Magnetic moments of Eu2TmTaO6 (Fm-3m)

The starting structure is Materials Project mp-1205480.

Method
VASP relaxed the atoms and the lattice in PBE+U, with PBE PAW potentials (O, Eu, Tm_3, Ta_pv), a 520 eV cutoff, Gaussian smearing of 0.05 eV, U = 6 eV on Eu f and 5×5×5 k-points along the computed cell's own vectors. The spins are collinear and spin–orbit coupling is left out, so no moment has an orbital part. An atom's moment is the part within a sphere round it, so the atoms' moments needn't add up to the cell's. In a test, a search of spin orders like the one below ended with antiparallel spins for three in four known antiferromagnets, and with parallel ones for seven in eight ferromagnets.

Computing times, on virtual CPUs of a shared Intel Xeon server
Method | k-points | Work | Runs | Total CPU time
PBE+U (VASP) | 5×5×5 | 1 cell of 10 atoms, relaxed | 5 | 2.5 h
A total includes any relaxation, mostly from another method's geometry, and further runs for band edges, spin states, other properties or references, whose cells and meshes can differ.

A machine-learned potential finds that the relaxed structure, once disturbed, distorts and gains about 85 meV per atom or more. The 4f electrons of Tm are frozen in the core, as in Tm³⁺, so no computed moment includes theirs. By Hund's rules the free ion has 7 μB, from spin and orbit together, and a crystal's field can lower that. The PBE+U formation energy is against the pure elements, each relaxed by the same method. It includes the fitted corrections of Wang et al. (2021) that the Materials Project uses: −0.687 eV for each O. In a test on known compounds, such values lay typically 0.05 eV per atom from measured enthalpies, and over 0.18 in one case of ten. It doesn't show whether the crystal is stable against other compounds.

Results
Net spin moment of the 10-atom cell, without the 4f electrons of Tm: PBE+U gives 14.00 μB
Formation energy: PBE+U gives −3.558 eV/atom
Volume: PBE+U gives 14.54 Å³ per atom

In PBE+U the state given has parallel spins, and a gap at the computed k-points. Its spins started with sizes of 7 μB on Eu. The crystal was first relaxed from a start with parallel spins, and two other patterns of signs were then tried at that geometry. The first state is the one given. The nearest other had antiparallel spins that cancel, and lay within 1 meV per atom of Eu of it, above or below. So small a difference leaves the true order open. The relaxation kept the symmetry of the atoms and their starting spins. Any distortions of under 0.02 Å were then averaged out.

Structure
The crystal is cubic, Fm-3m (No. 225), with a = 8.347 Å. These and the sites are of the conventional cell, and the computed one has 10 atoms.

Element | Site | Position | Spin moment in PBE+U, without the 4f electrons of Tm (μB)
O | 24e | 0, 0, 0.2389 | −0.02
Eu | 8c | 1/4, 1/4, 1/4 | 6.74
Tm | 4b | 0, 0, 1/2 | 0.01
Ta | 4a | 0, 0, 0 | 0.00